Relaxed structures: ZnCdSn2O6

In ZnCdSn2O6, every Zn atom was replaced by Mg or Sr. Each began in the structure of ZnCdSn2O6, and the atoms and the lattice relaxed within its symmetry.

MgCdSn2O6 (R3), relaxed in r2SCAN:
{"group": "R3", "cell": {"a": 5.391, "c": 14.123}, "sites": [["Cd", "3a", 0, 0, 0.9899], ["Mg", "3a", 0, 0, 0.5104], ["O", "9b", 0.0321, 0.6844, 0.7896], ["O", "9b", 0.0708, 0.36, 0.2844], ["Sn", "3a", 0, 0, 0.2135], ["Sn", "3a", 0, 0, 0.7205]]}

MgCdSn2O6 (R3), relaxed in PBEsol:
{"group": "R3", "cell": {"a": 5.4, "c": 14.124}, "sites": [["Cd", "3a", 0, 0, 0.0092], ["Mg", "3a", 0, 0, 0.4897], ["O", "9b", 0.0155, 0.6983, 0.8775], ["O", "9b", 0.0284, 0.4023, 0.0492], ["Sn", "3a", 0, 0, 0.2788], ["Sn", "3a", 0, 0, 0.7858]]}

SrCdSn2O6 (R3), relaxed in r2SCAN:
{"group": "R3", "cell": {"a": 5.644, "c": 13.98}, "sites": [["Cd", "3a", 0, 0, 0.013], ["O", "9b", 0.0037, 0.401, 0.0374], ["O", "9b", 0.0105, 0.5765, 0.5405], ["Sn", "3a", 0, 0, 0.2839], ["Sn", "3a", 0, 0, 0.7835], ["Sr", "3a", 0, 0, 0.5295]]}

SrCdSn2O6 (R3), relaxed in PBEsol:
{"group": "R3", "cell": {"a": 5.644, "c": 13.994}, "sites": [["Cd", "3a", 0, 0, 0.9891], ["O", "9b", 0.0648, 0.3394, 0.2949], ["O", "9b", 0.0971, 0.7515, 0.7921], ["Sn", "3a", 0, 0, 0.217], ["Sn", "3a", 0, 0, 0.7166], ["Sr", "3a", 0, 0, 0.4728]]}
